Relaxed structures: CaPt3O4

In CaPt3O4, a fraction x of the Ca atoms was replaced by Sr. Every composition used one cell of 16 atoms with 2 of these sites, and the atoms and the lattice relaxed.

SrPt3O4 (Pm-3n), relaxed in PBE (Quantum ESPRESSO):
{"group": "Pm-3n", "cell": {"a": 5.924}, "sites": [["O", "8e", 0.25, 0.25, 0.25], ["Pt", "6c", 0, 0.5, 0.25], ["Sr", "2a", 0, 0, 0]]}
